Relaxed structures: Ni

Films of Ni with (0001) faces were cut to different thicknesses. Each has the bulk's composition, and bare surfaces. The in-plane lattice was held at the bulk's, and all atoms relaxed.

The (0001) surface of Ni (P63/mmc), 8.0 Å film, spin-polarized, relaxed in PBEsol (Quantum ESPRESSO):
4
Lattice="2.444 0 0 -1.222 2.1166 0 0 0 19.0305" pbc="T T F"
Ni 0 1.411 6.528
Ni 1.222 0.706 8.51
Ni 0 1.411 10.52
Ni 1.222 0.706 12.502

The (0001) surface of Ni (P63/mmc), 12.1 Å film, spin-polarized, relaxed in PBEsol (Quantum ESPRESSO):
6
Lattice="2.444 0 0 -1.222 2.1166 0 0 0 23.0509" pbc="T T F"
Ni 0 1.411 6.53
Ni 1.222 0.706 8.51
Ni 0 1.411 10.518
Ni 1.222 0.706 12.533
Ni 0 1.411 14.541
Ni 1.222 0.706 16.521

The (0001) surface of Ni (P63/mmc), 12.1 Å film, spin-polarized, relaxed in LDA (VASP):
6
Lattice="2.419 0 0 -1.2095 2.0949 0 0 0 23.0509" pbc="T T F"
Ni 0 1.397 6.588
Ni 1.21 0.698 8.546
Ni 0 1.397 10.53
Ni 1.21 0.698 12.521
Ni 0 1.397 14.505
Ni 1.21 0.698 16.463

The (0001) surface of Ni (P63/mmc), 16.1 Å film, spin-polarized, relaxed in LDA (VASP):
8
Lattice="2.419 0 0 -1.2095 2.0949 0 0 0 27.0712" pbc="T T F"
Ni 0 1.397 6.609
Ni 1.21 0.698 8.567
Ni 0 1.397 10.553
Ni 1.21 0.698 12.543
Ni 0 1.397 14.528
Ni 1.21 0.698 16.519
Ni 0 1.397 18.504
Ni 1.21 0.698 20.462
